Relaxed structures: MoNi3

In MoNi3, every Ni atom was replaced by Co, Cu, Pd or Pt. Each began in the structure of MoNi3, and the atoms and the lattice relaxed within its symmetry.

MoNi3 (Pmmn), relaxed in optPBE-vdW (VASP):
{"group": "Pmmn", "origin": 2, "cell": {"a": 4.253, "b": 5.043, "c": 4.477}, "sites": [["Mo", "2a", 0.25, 0.25, 0.1552], ["Ni", "2b", 0.25, 0.75, 0.165], ["Ni", "4e", 0.25, 0.5016, 0.6603]]}

MoNi3 (Pmmn), relaxed in HISS (our DFT code):
{"group": "Pmmn", "origin": 2, "cell": {"a": 4.201, "b": 4.883, "c": 4.39}, "sites": [["Mo", "2a", 0.25, 0.25, 0.1541], ["Ni", "2b", 0.25, 0.75, 0.1638], ["Ni", "4e", 0.25, 0.5017, 0.6597]]}

MoCo3 (Pmmn), spin-polarized, relaxed in optPBE-vdW (VASP):
{"group": "Pmmn", "origin": 2, "cell": {"a": 4.089, "b": 5.118, "c": 4.453}, "sites": [["Co", "2b", 0.25, 0.75, 0.1822], ["Co", "4e", 0.25, 0.0019, 0.6651], ["Mo", "2a", 0.25, 0.25, 0.1615]]}

MoCu3 (Pmmn), relaxed in optPBE-vdW (VASP):
{"group": "Pmmn", "origin": 2, "cell": {"a": 4.266, "b": 5.508, "c": 4.477}, "sites": [["Cu", "2b", 0.25, 0.75, 0.1861], ["Cu", "4e", 0.25, 0.5006, 0.6682], ["Mo", "2a", 0.25, 0.25, 0.1618]]}

MoCu3 (Pmmn), relaxed in HISS (our DFT code):
{"group": "Pmmn", "origin": 2, "cell": {"a": 4.218, "b": 5.413, "c": 4.434}, "sites": [["Cu", "2b", 0.25, 0.75, 0.1824], ["Cu", "4e", 0.25, 0.5035, 0.6599], ["Mo", "2a", 0.25, 0.25, 0.1458]]}

MoCu3 (Pmmn), relaxed in HSE06 (our DFT code):
{"group": "Pmmn", "origin": 2, "cell": {"a": 4.229, "b": 5.454, "c": 4.42}, "sites": [["Cu", "2b", 0.25, 0.75, 0.1857], ["Cu", "4e", 0.25, 0.5016, 0.6659], ["Mo", "2a", 0.25, 0.25, 0.1557]]}

MoPd3 (Pmmn), relaxed in optPBE-vdW (VASP):
{"group": "Pmmn", "origin": 2, "cell": {"a": 4.59, "b": 5.47, "c": 4.874}, "sites": [["Mo", "2a", 0.25, 0.25, 0.1591], ["Pd", "2b", 0.25, 0.75, 0.1519], ["Pd", "4e", 0.25, 0.0001, 0.6626]]}

MoPd3 (Pmmn), relaxed in r2SCAN (our DFT code):
{"group": "Pmmn", "origin": 2, "cell": {"a": 4.545, "b": 5.407, "c": 4.824}, "sites": [["Mo", "2a", 0.25, 0.25, 0.1584], ["Pd", "2b", 0.25, 0.75, 0.1521], ["Pd", "4e", 0.25, 0.0001, 0.6621]]}

MoPd3 (Pmmn), relaxed in HISS (our DFT code):
{"group": "Pmmn", "origin": 2, "cell": {"a": 4.529, "b": 5.353, "c": 4.805}, "sites": [["Mo", "2a", 0.25, 0.25, 0.156], ["Pd", "2b", 0.25, 0.75, 0.15], ["Pd", "4e", 0.25, 0.0006, 0.6611]]}

MoPd3 (Pmmn), relaxed in HSE06 (our DFT code):
{"group": "Pmmn", "origin": 2, "cell": {"a": 4.541, "b": 5.371, "c": 4.807}, "sites": [["Mo", "2a", 0.25, 0.25, 0.1571], ["Pd", "2b", 0.25, 0.75, 0.1513], ["Pd", "4e", 0.25, 0.0001, 0.6623]]}

MoPd3 (Pmmn), relaxed in LDA (SIESTA):
{"group": "Pmmn", "origin": 2, "cell": {"a": 4.468, "b": 5.351, "c": 4.747}, "sites": [["Mo", "2a", 0.25, 0.25, 0.1598], ["Pd", "2b", 0.25, 0.75, 0.1537], ["Pd", "4e", 0.25, 0.5, 0.6625]]}

MoPt3 (Pmmn), relaxed in PBEsol (our DFT code):
{"group": "Pmmn", "origin": 2, "cell": {"a": 4.538, "b": 5.464, "c": 4.826}, "sites": [["Mo", "2a", 0.25, 0.25, 0.1619], ["Pt", "2b", 0.25, 0.75, 0.1496], ["Pt", "4e", 0.25, 0.5007, 0.6624]]}

MoPt3 (Pmmn), relaxed in optPBE-vdW (VASP):
{"group": "Pmmn", "origin": 2, "cell": {"a": 4.614, "b": 5.546, "c": 4.908}, "sites": [["Mo", "2a", 0.25, 0.25, 0.1618], ["Pt", "2b", 0.25, 0.75, 0.1479], ["Pt", "4e", 0.25, 0.5006, 0.6623]]}

MoPt3 (Pmmn), relaxed in HISS (our DFT code):
{"group": "Pmmn", "origin": 2, "cell": {"a": 4.542, "b": 5.423, "c": 4.823}, "sites": [["Mo", "2a", 0.25, 0.25, 0.1589], ["Pt", "2b", 0.25, 0.75, 0.1469], ["Pt", "4e", 0.25, 0.5002, 0.661]]}

MoCu3 (Pmmn), held on the lattice of MoNi3, relaxed in optPBE-vdW (VASP):
{"group": "Pmmn", "origin": 2, "cell": {"a": 4.253, "b": 5.043, "c": 4.477}, "sites": [["Cu", "2b", 0.25, 0.75, 0.1805], ["Cu", "4e", 0.25, 0.5019, 0.6558], ["Mo", "2a", 0.25, 0.25, 0.1464]]}

MoCu3 (Pmmn), held on the lattice of MoNi3, relaxed in r2SCAN (our DFT code):
{"group": "Pmmn", "origin": 2, "cell": {"a": 4.198, "b": 4.977, "c": 4.419}, "sites": [["Cu", "2b", 0.25, 0.75, 0.1825], ["Cu", "4e", 0.25, 0.5019, 0.6544], ["Mo", "2a", 0.25, 0.25, 0.1444]]}

MoCu3 (Pmmn), held on the lattice of MoNi3, relaxed in HISS (our DFT code):
{"group": "Pmmn", "origin": 2, "cell": {"a": 4.201, "b": 4.883, "c": 4.39}, "sites": [["Cu", "2b", 0.25, 0.75, 0.1754], ["Cu", "4e", 0.25, 0.5038, 0.6479], ["Mo", "2a", 0.25, 0.25, 0.1343]]}

MoCu3 (Pmmn), held on the lattice of MoNi3, relaxed in HSE06 (our DFT code):
{"group": "Pmmn", "origin": 2, "cell": {"a": 4.214, "b": 4.919, "c": 4.409}, "sites": [["Cu", "2b", 0.25, 0.75, 0.1769], ["Cu", "4e", 0.25, 0.503, 0.6501], ["Mo", "2a", 0.25, 0.25, 0.1377]]}
